Computed properties of Nb2Co3NiSi4 (C222)

Nb2Co3NiSi4 was built from NbNi2Si2 (I4/mmm) by replacing 75% of the Ni by Co in an ordered pattern.

PBEsol: plane-wave DFT (our DFT code), gave the structure
SevenNet-0: machine-learned potential, relaxed for itself
r2SCAN: meta-GGA DFT (our DFT code), relaxed for itself
rMS-RPBEl: meta-GGA DFT (VASP), relaxed for itself

Computing times, on virtual CPUs of a shared AMD EPYC server
Method | k-points | One run
PBEsol (our DFT code) | 6×6×6 | 92 s on 1 CPU
r2SCAN (our DFT code) | 6×6×6 | 1.9 min on 1 CPU
rMS-RPBEl (VASP) | 6×6×6 | not given
SevenNet-0 | n/a | under 1 s on 1 CPU
One run is the wall time to compute the 10-atom cell from scratch, at fixed geometry with those k-points, plus any analysis of its bands, orbitals and charges, which differs between methods.

rMS-RPBEl is a regularised meta-GGA “made simple”, meant for molecules on metals. The density of states is a broadened average over interpolated bands, and can be 20% or more from the value at the Fermi level itself. The spins were started parallel, and another order may lie lower.

The crystal is orthorhombic, C222 (No. 21), with a = 5.054 Å, b = 9.801 Å, c = 5.057 Å. Its sites are Si 8l (0.252, 0.132, 0.248); Co 2b (0, 1/2, 0), 2a (0, 0, 0), 2c (0, 1/2, 1/2); Ni 2d (0, 0, 1/2); Nb 4k (1/4, 3/4, 0.249).

Property | PBEsol | SevenNet-0 | r2SCAN | rMS-RPBEl
Formation energy (eV/atom) | −0.631 | −0.554 | −0.517 | −0.541
Spin moment per atom (μB) | 0.03 | n/a | 0.07 | 0.05
Volume per atom (Å³) | 12.52 | 13.02 | 12.63 | 12.66
Bulk modulus (GPa) | 219 | 201 | 216 | n/a
Density of states within 0.4 eV of E_F (states/eV per atom) | 0.62 | n/a | 0.51 | 0.53
Shear modulus (GPa) | 104 | 35 | 112 | n/a
Debye temperature from elasticity (K) | 549 | 324 | 568 | n/a

It has no band gap in PBEsol, and the states at the Fermi level are mainly Co d and Nb d.

At 0 K, PBEsol finds no imaginary vibration at the zone centre. Its PBEsol energy of mixing from NbNi2Si2 and NbCo2Si2 in the I4/mmm structure is +8 meV/atom.